Relaxed structures: Cu2ZnGeSe4

In Cu2ZnGeSe4, one Ge atom in 4 was replaced by Na, Rh or Re. All runs used one cell of 32 atoms, in which the atoms and the lattice relaxed.

Cu2ZnGeSe4 (I-42m), relaxed in HSE03:
{"group": "I-42m", "cell": {"a": 5.606, "c": 11.292}, "sites": [["Cu", "4d", 0, 0.5, 0.25], ["Ge", "2b", 0, 0, 0.5], ["Se", "8i", 0.2424, 0.2424, 0.6271], ["Zn", "2a", 0, 0, 0]]}

Na substituting for Ge in Cu2ZnGeSe4 (I-42m), 1 in 4, relaxed in r2SCAN:
{"group": "I-4m2", "cell": {"a": 7.878, "c": 22.834}, "sites": [["Cu", "16j", 0.2408, 0.2461, 0.8739], ["Ge", "2a", 0, 0, 0], ["Ge", "2c", 0, 0.5, 0.25], ["Ge", "2d", 0, 0.5, 0.75], ["Na", "2b", 0, 0, 0.5], ["Se", "8i", 0, 0.2441, 0.8091], ["Se", "8i", 0, 0.2472, 0.0628], ["Se", "8i", 0, 0.2626, 0.3177], ["Se", "8i", 0, 0.2643, 0.5735], ["Zn", "4e", 0, 0, 0.2586], ["Zn", "4f", 0, 0.5, 0.5076]]}

Na substituting for Ge in Cu2ZnGeSe4 (I-42m), 1 in 4, relaxed in PBEsol:
{"group": "I-4m2", "cell": {"a": 7.846, "c": 22.578}, "sites": [["Cu", "16j", 0.2412, 0.246, 0.8736], ["Ge", "2a", 0, 0, 0], ["Ge", "2c", 0, 0.5, 0.25], ["Ge", "2d", 0, 0.5, 0.75], ["Na", "2b", 0, 0, 0.5], ["Se", "8i", 0, 0.2422, 0.8101], ["Se", "8i", 0, 0.2486, 0.064], ["Se", "8i", 0, 0.2607, 0.3188], ["Se", "8i", 0, 0.2668, 0.5739], ["Zn", "4e", 0, 0, 0.2586], ["Zn", "4f", 0, 0.5, 0.506]]}

Rh substituting for Ge in Cu2ZnGeSe4 (I-42m), 1 in 4, relaxed in r2SCAN:
{"group": "I-4m2", "cell": {"a": 7.907, "c": 22.168}, "sites": [["Cu", "16j", 0.2465, 0.2521, 0.6238], ["Ge", "2a", 0, 0, 0], ["Ge", "2c", 0, 0.5, 0.25], ["Ge", "2d", 0, 0.5, 0.75], ["Rh", "2b", 0, 0, 0.5], ["Se", "8i", 0, 0.243, 0.5639], ["Se", "8i", 0, 0.2462, 0.0641], ["Se", "8i", 0, 0.2544, 0.8148], ["Se", "8i", 0, 0.2548, 0.3155], ["Zn", "4e", 0, 0, 0.2509], ["Zn", "4f", 0, 0.5, 0.5033]]}

Rh substituting for Ge in Cu2ZnGeSe4 (I-42m), 1 in 4, relaxed in PBEsol:
{"group": "I-4m2", "cell": {"a": 7.876, "c": 21.923}, "sites": [["Cu", "16j", 0.2473, 0.2513, 0.6239], ["Ge", "2a", 0, 0, 0], ["Ge", "2c", 0, 0.5, 0.25], ["Ge", "2d", 0, 0.5, 0.75], ["Rh", "2b", 0, 0, 0.5], ["Se", "8i", 0, 0.2417, 0.5642], ["Se", "8i", 0, 0.2489, 0.0649], ["Se", "8i", 0, 0.2522, 0.3162], ["Se", "8i", 0, 0.253, 0.8162], ["Zn", "4e", 0, 0, 0.2503], ["Zn", "4f", 0, 0.5, 0.5036]]}

Re substituting for Ge in Cu2ZnGeSe4 (I-42m), 1 in 4, spin-polarized, relaxed in r2SCAN:
{"group": "I-4m2", "cell": {"a": 7.909, "c": 22.267}, "sites": [["Cu", "16j", 0.2494, 0.2497, 0.8751], ["Ge", "2a", 0, 0, 0], ["Ge", "2c", 0, 0.5, 0.25], ["Ge", "2d", 0, 0.5, 0.75], ["Re", "2b", 0, 0, 0.5], ["Se", "8i", 0, 0.2414, 0.5639], ["Se", "8i", 0, 0.2464, 0.0641], ["Se", "8i", 0, 0.2541, 0.3147], ["Se", "8i", 0, 0.2552, 0.8149], ["Zn", "4e", 0, 0, 0.2499], ["Zn", "4f", 0, 0.5, 0.5022]]}

Re substituting for Ge in Cu2ZnGeSe4 (I-42m), 1 in 4, spin-polarized, relaxed in PBEsol (doubtful):
{"group": "I-4m2", "cell": {"a": 7.863, "c": 22.118}, "sites": [["Cu", "16j", 0.2498, 0.25, 0.1248], ["Ge", "2a", 0, 0, 0], ["Ge", "2c", 0, 0.5, 0.25], ["Ge", "2d", 0, 0.5, 0.75], ["Re", "2b", 0, 0, 0.5], ["Se", "8i", 0, 0.2406, 0.5639], ["Se", "8i", 0, 0.2487, 0.0649], ["Se", "8i", 0, 0.2506, 0.3153], ["Se", "8i", 0, 0.2536, 0.8163], ["Zn", "4e", 0, 0, 0.2494], ["Zn", "4f", 0, 0.5, 0.5022]]}

Re substituting for Ge in Cu2ZnGeSe4 (I-42m), 1 in 4, spin-polarized, relaxed in HSE06:
{"group": "I-4m2", "cell": {"a": 7.929, "c": 22.491}, "sites": [["Cu", "16j", 0.2489, 0.2496, 0.8749], ["Ge", "2a", 0, 0, 0], ["Ge", "2c", 0, 0.5, 0.25], ["Ge", "2d", 0, 0.5, 0.75], ["Re", "2b", 0, 0, 0.5], ["Se", "8i", 0, 0.241, 0.563], ["Se", "8i", 0, 0.2427, 0.0631], ["Se", "8i", 0, 0.2578, 0.8134], ["Se", "8i", 0, 0.2584, 0.3136], ["Zn", "4e", 0, 0, 0.2502], ["Zn", "4f", 0, 0.5, 0.5026]]}

Re substituting for Ge in Cu2ZnGeSe4 (I-42m), 1 in 4, spin-polarized, relaxed in HSE03:
{"group": "I-4m2", "cell": {"a": 7.938, "c": 22.501}, "sites": [["Cu", "16j", 0.249, 0.2497, 0.875], ["Ge", "2a", 0, 0, 0], ["Ge", "2c", 0, 0.5, 0.25], ["Ge", "2d", 0, 0.5, 0.75], ["Re", "2b", 0, 0, 0.5], ["Se", "8i", 0, 0.2407, 0.563], ["Se", "8i", 0, 0.2429, 0.0632], ["Se", "8i", 0, 0.2577, 0.8135], ["Se", "8i", 0, 0.2581, 0.3137], ["Zn", "4e", 0, 0, 0.2502], ["Zn", "4f", 0, 0.5, 0.5027]]}
